Orthorhombic Ti3Ru5Al4 from first principles

Ti3Ru5Al4 was derived from Ti3Co5Al4 (Pmm2; itself made from TiCo3 by substitution) by replacing Co by Ru.

How was it computed?
The geometry is from PBEsol (our DFT code, 420 eV cutoff) under symmetry constraints. Values from the machine-learned potential MACE-MPA-0 follow a separate relaxation.

Computing times, on virtual CPUs of a shared AMD EPYC server
Method | k-points | One run
PBEsol (our DFT code) | 11×8×3 | 88 s on 1 CPU
r2SCAN (VASP) | 11×8×3 | not given
MACE-MPA-0 | n/a | under 1 s on 1 CPU
One run is the wall time to compute the 12-atom cell from scratch, at fixed geometry with those k-points, plus any analysis of its bands, orbitals and charges, which differs between methods.

The density of states is a broadened average over interpolated bands, and can be 20% or more from the value at the Fermi level itself.

What does the calculation predict?
Property | PBEsol | MACE-MPA-0
Formation energy (eV/atom) | −0.615 | −0.634
Volume per atom (Å³) | 13.95 | 14.27
Density of states within 0.4 eV of E_F (states/eV per atom) | 0.49 | n/a

It has no band gap in PBEsol, and the states at the Fermi level are mainly Ru d and Ti d. The hybrid HSE06 in our DFT code has no result, as its electronic state failed the program's own checks.

What is known of its stability?
At 0 K, MACE-MPA-0 finds it unstable, with imaginary vibration at the zone centre (down to 61i cm⁻¹).

Where are the atoms?
data_Ti3Ru5Al4
_symmetry_space_group_name_H-M 'Pmm2'
_symmetry_Int_Tables_number 25
_cell_length_a 3.101
_cell_length_b 4.207
_cell_length_c 12.826
_cell_angle_alpha 90
_cell_angle_beta 90
_cell_angle_gamma 90
loop_
_atom_site_label
_atom_site_fract_x
_atom_site_fract_y
_atom_site_fract_z
Al1 0.5 0 0.1627
Al2 0.5 0.5 0.3331
Al3 0 0.5 0.5109
Al4 0 0.5 0.8302
Ti1 0 0 0.989
Ti2 0 0 0.3387
Ti3 0 0 0.6687
Ru1 0.5 0.5 0.0016
Ru2 0 0.5 0.1724
Ru3 0.5 0 0.4926
Ru4 0.5 0.5 0.6668
Ru5 0.5 0 0.8332